Relaxed structures: Cs2CdZnF6

In Cs2CdZnF6, every Cs atom was replaced by Na, K or Tl. Each began in the structure of Cs2CdZnF6, and the atoms and the lattice relaxed within its symmetry.

Cs2CdZnF6 (Fm-3m), relaxed in PBEsol+U (Quantum ESPRESSO):
{"group": "Fm-3m", "cell": {"a": 8.648}, "sites": [["Cd", "4a", 0, 0, 0], ["Cs", "8c", 0.25, 0.25, 0.25], ["F", "24e", 0, 0, 0.2609], ["Zn", "4b", 0, 0, 0.5]]}

Cs2CdZnF6 (Fm-3m), relaxed in MS2 (GPAW):
{"group": "Fm-3m", "cell": {"a": 8.702}, "sites": [["Cd", "4a", 0, 0, 0], ["Cs", "8c", 0.25, 0.25, 0.25], ["F", "24e", 0, 0, 0.2604], ["Zn", "4b", 0, 0, 0.5]]}

Na2CdZnF6 (Fm-3m), unstable to distortion according to a learned potential, relaxed in r2SCAN (our DFT code):
{"group": "Fm-3m", "cell": {"a": 8.332}, "sites": [["Cd", "4a", 0, 0, 0], ["F", "24e", 0, 0, 0.2609], ["Na", "8c", 0.25, 0.25, 0.25], ["Zn", "4b", 0, 0, 0.5]]}

Na2CdZnF6 (Fm-3m), unstable to distortion according to a learned potential, relaxed in MS2 (GPAW):
{"group": "Fm-3m", "cell": {"a": 8.358}, "sites": [["Cd", "4a", 0, 0, 0], ["F", "24e", 0, 0, 0.2603], ["Na", "8c", 0.25, 0.25, 0.25], ["Zn", "4b", 0, 0, 0.5]]}

K2CdZnF6 (Fm-3m), unstable to distortion according to a learned potential, relaxed in r2SCAN (our DFT code):
{"group": "Fm-3m", "cell": {"a": 8.422}, "sites": [["Cd", "4a", 0, 0, 0], ["F", "24e", 0, 0, 0.2609], ["K", "8c", 0.25, 0.25, 0.25], ["Zn", "4b", 0, 0, 0.5]]}

K2CdZnF6 (Fm-3m), unstable to distortion according to a learned potential, relaxed in MS2 (GPAW):
{"group": "Fm-3m", "cell": {"a": 8.452}, "sites": [["Cd", "4a", 0, 0, 0], ["F", "24e", 0, 0, 0.2603], ["K", "8c", 0.25, 0.25, 0.25], ["Zn", "4b", 0, 0, 0.5]]}

Tl2CdZnF6 (Fm-3m), relaxed in PBEsol+U (Quantum ESPRESSO):
{"group": "Fm-3m", "cell": {"a": 8.501}, "sites": [["Cd", "4a", 0, 0, 0], ["F", "24e", 0, 0, 0.2609], ["Tl", "8c", 0.25, 0.25, 0.25], ["Zn", "4b", 0, 0, 0.5]]}

Tl2CdZnF6 (Fm-3m), relaxed in MS2 (GPAW):
{"group": "Fm-3m", "cell": {"a": 8.518}, "sites": [["Cd", "4a", 0, 0, 0], ["F", "24e", 0, 0, 0.2607], ["Tl", "8c", 0.25, 0.25, 0.25], ["Zn", "4b", 0, 0, 0.5]]}

Tl2CdZnF6 (Fm-3m), held on the lattice of Cs2CdZnF6, relaxed in HSE06 (our DFT code):
{"group": "Fm-3m", "cell": {"a": 8.734}, "sites": [["Cd", "4a", 0, 0, 0], ["F", "24e", 0, 0, 0.2609], ["Tl", "8c", 0.25, 0.25, 0.25], ["Zn", "4b", 0, 0, 0.5]]}

Tl2CdZnF6 (Fm-3m), held on the lattice of Cs2CdZnF6, relaxed in PBEsol (our DFT code):
{"group": "Fm-3m", "cell": {"a": 8.645}, "sites": [["Cd", "4a", 0, 0, 0], ["F", "24e", 0, 0, 0.2611], ["Tl", "8c", 0.25, 0.25, 0.25], ["Zn", "4b", 0, 0, 0.5]]}

Tl2CdZnF6 (Fm-3m), held on the lattice of Cs2CdZnF6, relaxed in r2SCAN (our DFT code):
{"group": "Fm-3m", "cell": {"a": 8.674}, "sites": [["Cd", "4a", 0, 0, 0], ["F", "24e", 0, 0, 0.2614], ["Tl", "8c", 0.25, 0.25, 0.25], ["Zn", "4b", 0, 0, 0.5]]}

Tl2CdZnF6 (Fm-3m), held on the lattice of Cs2CdZnF6, relaxed in MS2 (GPAW):
{"group": "Fm-3m", "cell": {"a": 8.703}, "sites": [["Cd", "4a", 0, 0, 0], ["F", "24e", 0, 0, 0.2605], ["Tl", "8c", 0.25, 0.25, 0.25], ["Zn", "4b", 0, 0, 0.5]]}
